Relaxed structures: GeH4

The crystal structure of GeH4 was changed from P212121 to Cmcm, P2/c, Pmma or C2/c. The composition was held, and the atoms and the lattice relaxed within each structure's symmetry.

GeH4 (P212121), relaxed in r2SCAN+rVV10 (VASP) (doubtful: two programs disagree under rev-vdW-DF2):
{"group": "P2_12_12_1", "cell": {"a": 4.446, "b": 7.065, "c": 7.884}, "sites": [["Ge", "4a", 0.1548, 0.5099, 0.8549], ["H", "4a", 0.0354, 0.0509, 0.8019], ["H", "4a", 0.0453, 0.9264, 0.5072], ["H", "4a", 0.0979, 0.6301, 0.3092], ["H", "4a", 0.2047, 0.3065, 0.4179]]}

GeH4 (P212121), relaxed in rev-vdW-DF2 (Quantum ESPRESSO) (doubtful: two programs disagree under rev-vdW-DF2):
{"group": "P2_12_12_1", "cell": {"a": 4.547, "b": 7.373, "c": 8.161}, "sites": [["Ge", "4a", 0.1507, 0.5066, 0.8599], ["H", "4a", 0.0363, 0.0401, 0.7938], ["H", "4a", 0.0489, 0.9408, 0.5008], ["H", "4a", 0.1158, 0.6374, 0.3226], ["H", "4a", 0.1981, 0.316, 0.4102]]}

GeH4 (P212121), relaxed in LDA (GPAW):
{"group": "P2_12_12_1", "cell": {"a": 4.221, "b": 6.777, "c": 7.264}, "sites": [["Ge", "4a", 0.1463, 0.5105, 0.851], ["H", "4a", 0.057, 0.0417, 0.8243], ["H", "4a", 0.0733, 0.9434, 0.49], ["H", "4a", 0.1, 0.6487, 0.3138], ["H", "4a", 0.1905, 0.2929, 0.4029]]}

GeH4 (Cmcm), unstable to distortion according to a learned potential, relaxed in r2SCAN+rVV10 (VASP) (doubtful: two programs disagree under rev-vdW-DF2):
{"group": "Cmcm", "cell": {"a": 3.912, "b": 10.278, "c": 4.195}, "sites": [["Ge", "4c", 0, 0.2509, 0.25], ["H", "4c", 0, 0.4532, 0.75], ["H", "4c", 0, 0.4728, 0.25], ["H", "8f", 0, 0.0368, 0.5016]]}

GeH4 (Cmcm), unstable to distortion according to a learned potential, relaxed in rev-vdW-DF2 (Quantum ESPRESSO) (doubtful: two programs disagree under rev-vdW-DF2):
{"group": "Cmcm", "cell": {"a": 3.969, "b": 10.377, "c": 4.284}, "sites": [["Ge", "4c", 0, 0.2507, 0.25], ["H", "4c", 0, 0.4517, 0.75], ["H", "4c", 0, 0.4731, 0.25], ["H", "8f", 0, 0.0375, 0.5012]]}

GeH4 (Cmcm), unstable to distortion according to a learned potential, relaxed in LDA (GPAW):
{"group": "Cmcm", "cell": {"a": 3.84, "b": 9.554, "c": 4.093}, "sites": [["Ge", "4c", 0, 0.2475, 0.25], ["H", "4c", 0, 0.4457, 0.75], ["H", "4c", 0, 0.4701, 0.25], ["H", "8f", 0, 0.0421, 0.5018]]}

GeH4 (C2/c), unstable to distortion according to a learned potential, relaxed in r2SCAN+rVV10 (VASP) (doubtful: two programs disagree under rev-vdW-DF2):
{"group": "C2/c", "cell": {"a": 6.573, "b": 7.831, "c": 4.675, "beta": 97.02}, "sites": [["Ge", "4e", 0, 0.3893, 0.75], ["H", "8f", 0.0005, 0.1001, 0.3299], ["H", "8f", 0.143, 0.4572, 0.4164]]}

GeH4 (C2/c), unstable to distortion according to a learned potential, relaxed in rev-vdW-DF2 (Quantum ESPRESSO) (doubtful: two programs disagree under rev-vdW-DF2):
{"group": "C2/c", "cell": {"a": 6.866, "b": 8.387, "c": 4.733, "beta": 95.79}, "sites": [["Ge", "4e", 0, 0.3946, 0.75], ["H", "8f", 0.0017, 0.1047, 0.3311], ["H", "8f", 0.1381, 0.4607, 0.4114]]}

GeH4 (C2/c), unstable to distortion according to a learned potential, relaxed in LDA (GPAW) (doubtful: it relaxed to a cell whose proportions differ from the given one's by over 8%):
{"group": "C2/c", "cell": {"a": 6.092, "b": 7.048, "c": 4.587, "beta": 97.94}, "sites": [["Ge", "4e", 0, 0.3765, 0.75], ["H", "8f", 0.0058, 0.0997, 0.3357], ["H", "8f", 0.1564, 0.4486, 0.4206]]}
